CsKMg2SbAs (Imm2)

CsKMg2SbAs was derived from CsKMg2Sb2 (P4mm) by replacing 50% of the Sb by As in an ordered pattern.

The geometry is from HSE06 (our DFT code, 420 eV cutoff) under symmetry constraints. Values from r2SCAN (our DFT code) and the machine-learned potential PET-MAD-S 1.6 follow a separate relaxation.

Computing times, on virtual CPUs of a shared AMD EPYC server
Method | k-points | One run
HSE06 (our DFT code) | 3×3×3 | 93 s on 2 CPUs
r2SCAN (our DFT code) | 4×4×4 | 84 s on 1 CPU
mBJ (VASP) | 4×4×4 | not given
DD-RSH-CAM (our DFT code) | 2×2×2 | 80 s on 1 CPU
PET-MAD-S 1.6 | n/a | under 1 s on 1 CPU
One run is the wall time to compute the 12-atom cell from scratch, at fixed geometry with those k-points, plus any analysis of its bands, orbitals and charges, which differs between methods. One run of DD-RSH-CAM (our DFT code) leaves out the run for its permittivity. Semilocal runs correct the energies, forces and stresses of HSE06 (our DFT code) for a coarse k-mesh, and a single run's time leaves them out.

Spin-orbit coupling is left out of the properties listed below, though the crystal holds Sb. The HSE06 k-mesh is coarse, which can put its gap about 0.05 eV off.

data_CsKMg2SbAs
_symmetry_space_group_name_H-M 'Imm2'
_symmetry_Int_Tables_number 44
_cell_length_a 6.69
_cell_length_b 6.723
_cell_length_c 17.446
_cell_angle_alpha 90
_cell_angle_beta 90
_cell_angle_gamma 90
loop_
_atom_site_label
_atom_site_fract_x
_atom_site_fract_y
_atom_site_fract_z
Mg1 0.2494 0.2628 0.1826
K1 0 0.5 0.3452
K2 0.5 0 0.3386
As1 0 0 0.7671
Sb1 0 0 0.2782
As2 0 0.5 0.1011
Sb2 0.5 0 0.0913
Cs1 0 0 0.9982
Cs2 0 0 0.5025

Band gap (eV): HSE06 gives 1.65, r2SCAN gives 1.52
Formation energy (eV/atom): HSE06 gives −0.714, r2SCAN gives −0.776, PET-MAD-S 1.6 gives −0.781
Volume per atom (Å³): HSE06 gives 32.69, r2SCAN gives 32.56, PET-MAD-S 1.6 gives 32.21
Bulk modulus (GPa): HSE06 gives 18, r2SCAN gives 19, PET-MAD-S 1.6 gives 20

In HSE06 the gap is indirect. Local-orbital LDA in the program SIESTA disagrees on the band gap, giving 0.85 eV. BEEF-vdW typically makes a semiconductor's gap 0.9 eV too narrow. BEEF-vdW in the program VASP disagrees on the band gap, giving 0.92 eV.

At 0 K, PBEsol in our DFT code finds no imaginary vibration at the zone centre. Its HSE06 energy of mixing from CsKMg2Sb2 and CsKMg2As2 in the P4mm structure is +8 meV/atom.